Crystal record: SrMg2CrN4 (Pmn21)

The starting structure is a calculated one from the Alexandria database (agm004853258).

HSE06: hybrid DFT (our DFT code), gave the structure
r2SCAN: meta-GGA DFT (our DFT code), relaxed for itself
SevenNet-0: machine-learned potential, relaxed for itself

Computing times, on virtual CPUs of a shared AMD EPYC server
Method | k-points | One run
HSE06 (our DFT code) | 4×5×5 | 87 s on 4 CPUs
HSE06 (VASP) | 2×3×3 | not given
r2SCAN (our DFT code) | 4×5×5 | 96 s on 1 CPU
MS-PBEl (VASP) | 4×5×5 | not given
r2SCAN+rVV10 (our DFT code) | 4×5×5 | 53 s on 1 CPU
HISS (our DFT code) | 2×3×3 | 71 s on 1 CPU
SevenNet-0 | n/a | under 1 s on 1 CPU
One run is the wall time to compute the 16-atom cell from scratch, at fixed geometry with those k-points, plus any analysis of its bands, orbitals and charges, which differs between methods. Semilocal runs correct the energies, forces and stresses of HSE06 (VASP) and HISS (our DFT code) for a coarse k-mesh, and a single run's time leaves them out.

The properties listed below are for a state with no moment on Cr.

data_SrMg2CrN4
_symmetry_space_group_name_H-M 'Pmn21'
_symmetry_Int_Tables_number 31
_cell_length_a 7.202
_cell_length_b 5.596
_cell_length_c 5.377
_cell_angle_alpha 90
_cell_angle_beta 90
_cell_angle_gamma 90
loop_
_atom_site_label
_atom_site_fract_x
_atom_site_fract_y
_atom_site_fract_z
N1 0 0.1148 0.5121
N2 0 0.7394 0.1624
N3 0.3084 0.3237 0.1101
Mg1 0.2429 0.333 0.4859
Cr1 0 0.8007 0.4768
Sr1 0 0.1569 0.0007

Sr has 5 N at 2.48 to 2.76 Å; Mg has 4 N at 2.07 to 2.14 Å; Cr has 4 N at 1.70 to 1.77 Å.

Property | Method and value
Band gap (eV) | HSE06 gives 2.80, r2SCAN gives 1.87
Formation energy (eV/atom) | HSE06 gives −0.628, r2SCAN gives −0.905, SevenNet-0 gives −0.783
Volume per atom (Å³) | HSE06 gives 13.54, r2SCAN gives 13.64, SevenNet-0 gives 14.04
Bulk modulus (GPa) | SevenNet-0 gives 85
Harmonic-mean hole mass (m_e) | r2SCAN gives 1.81
Shear modulus (GPa) | SevenNet-0 gives 28

In HSE06 the gap is indirect. PBEsol in our DFT code disagrees on the bulk modulus, giving 108 GPa.

At 0 K, PBEsol in our DFT code finds no imaginary vibration at the zone centre.